Relaxed structures from a DFT study of interstitial As in ZnO (P63mc)

They can include metastable forms and reference structures, such as a clean host or a free molecule. Learned potentials proposed many of the starting structures, and made any amorphous part.

A periodic cell (AsO36Zn36, charge +2, atomic moments summing to 0.7 μB), relaxed in r2SCAN:
73
Lattice="9.7064 0 0 4.8532 8.406 0 0 0 10.4233" pbc="T T T"
Zn 6.416 1.833 0.018
Zn 8.092 4.627 0.039
Zn 4.883 4.697 0.03
Zn 11.353 4.675 0.048
Zn 12.992 7.473 0.026
Zn 3.92 0.321 1.477
O 9.634 6.999 1.638
O 3.011 1.95 1.78
O 9.699 1.883 1.96
O 8.069 4.543 1.999
O 11.374 4.65 2.009
O 4.87 4.682 1.999
O 6.597 7.518 1.985
O 12.977 7.468 1.999
O 6.493 1.892 2.191
Zn 3.28 3.71 2.612
Zn 9.744 3.733 2.609
Zn 11.342 6.508 2.595
Zn 4.915 6.554 2.576
Zn 8.258 0.882 2.693
Zn 1.542 0.978 2.683
Zn 6.439 3.807 2.718
Zn 8.072 6.352 2.674
As 5.598 0.636 3.177
O 4.912 6.576 4.541
O 1.708 0.974 4.619
O 3.324 3.749 4.577
O 9.762 3.748 4.577
O 8.19 6.595 4.611
O 11.366 6.553 4.601
O 8.167 0.985 4.655
O 6.544 3.803 4.667
O 5.048 1.102 4.838
Zn 4.907 4.734 5.241
Zn 11.391 4.663 5.17
Zn 6.514 7.491 5.191
Zn 13.01 7.491 5.208
Zn 3.258 1.948 5.296
Zn 9.797 1.914 5.27
Zn 8.189 4.703 5.252
Zn 9.79 7.383 5.4
Zn 6.744 2.056 5.486
O 11.342 4.653 7.135
O 6.483 7.478 7.145
O 9.704 1.884 7.224
O 8.116 4.639 7.207
O 4.909 4.697 7.202
O 13.002 7.502 7.173
O 3.269 1.871 7.259
O 9.742 7.469 7.326
O 6.49 1.875 7.389
Zn 1.606 0.918 7.768
Zn 9.747 3.749 7.846
Zn 3.273 3.794 7.767
Zn 8.045 6.506 7.764
Zn 11.443 6.497 7.756
Zn 4.887 6.556 7.837
Zn 4.86 0.939 7.912
Zn 8.134 0.915 7.905
Zn 6.491 3.783 7.913
O 1.555 0.906 9.739
O 3.272 3.847 9.733
O 8.007 6.453 9.722
O 11.477 6.484 9.715
O 9.739 3.756 9.818
O 4.884 6.546 9.809
O 8.045 0.94 9.884
O 6.459 3.683 9.886
O 4.753 0.847 9.991
Zn 9.758 7.178 10.065
Zn 3.054 2.029 10.18
Zn 9.688 1.884 10.412
Zn 6.483 7.47 10.408
